Computed properties of GaNbO4 (P1)

This crystal was derived from GaNbO4 (C2) by rearranging the Ga and Nb atoms into a pattern of space group P1.

VASP relaxed the cell in r2SCAN, with PBE PAW potentials (O, Ga_d, Nb_sv), a 520 eV cutoff, Gaussian smearing of 0.02 eV. That geometry also served for the hybrid HSE06 (VASP).

Computing times, on virtual CPUs of a shared Intel Xeon server
Method | k-points | One run
r2SCAN (VASP) | 3×3×3 | 4.4 min on 8 CPUs
revTPSS (VASP) | 3×3×3 | 7.8 min on 4 CPUs
mTASK (VASP) | 3×3×3 | 22 min on 4 CPUs
LC-ωPBE (VASP) | 2×2×2 | 15 min on 16 CPUs
HSE06 (VASP) | 2×2×2 | 14 min on 16 CPUs
One run is the wall time to compute the 24-atom cell from scratch, at fixed geometry with those k-points, plus any analysis of its bands, orbitals and charges, which differs between methods.

The crystal is triclinic (P1). Its primitive cell in fractional coordinates:
a, b, c = 6.592, 7.23, 7.834 Å; α, β, γ = 117.33°, 112.36°, 73.94°
O 0.8957 0.853 0.6753
O 0.8892 0.3378 0.6124
O 0.1045 0.1577 0.3272
O 0.1245 0.6564 0.3987
O 0.7143 0.0761 0.9941
O 0.7553 0.5312 0.9743
O 0.2924 0.9133 0.0086
O 0.2121 0.4632 0.0266
O 0.7247 0.9473 0.2854
O 0.7141 0.4824 0.2893
O 0.2782 0.0441 0.7173
O 0.292 0.5168 0.7126
O 0.5478 0.1707 0.6228
O 0.527 0.6963 0.6647
O 0.4411 0.8189 0.3722
O 0.4883 0.3042 0.3503
Ga 0.601 0.9518 0.7069
Ga 0.3709 0.5478 0.283
Ga 0.8317 0.6643 0.251
Ga 0.189 0.3337 0.7677
Nb 0.6333 0.4386 0.7073
Nb 0.39 0.0304 0.2836
Nb 0.7954 0.1952 0.2653
Nb 0.1878 0.7993 0.7034

Property | r2SCAN | HSE06
Band gap (eV) | 2.93 | 4.06
Formation energy (eV/atom) | −2.551 | n/a
Volume per atom (Å³) | 12.68 | n/a

In r2SCAN the gap is nearly direct in this ordered cell; the valence edge is mainly O p; the conduction edge is mainly Nb d. LC-ωPBE typically makes a semiconductor's gap 4.5 eV too wide. The hybrid LC-ωPBE in the program VASP disagrees on the band gap, giving 9.73 eV.

A sample of this composition has been made, with a cell that fits C2/m (Morosin et al., 1965).

At 0 K, the machine-learned potential MACE-MPA-0 finds no imaginary vibration in a supercell of 48 atoms. In r2SCAN another ordering, of space group P-1, lies 63 meV/atom lower.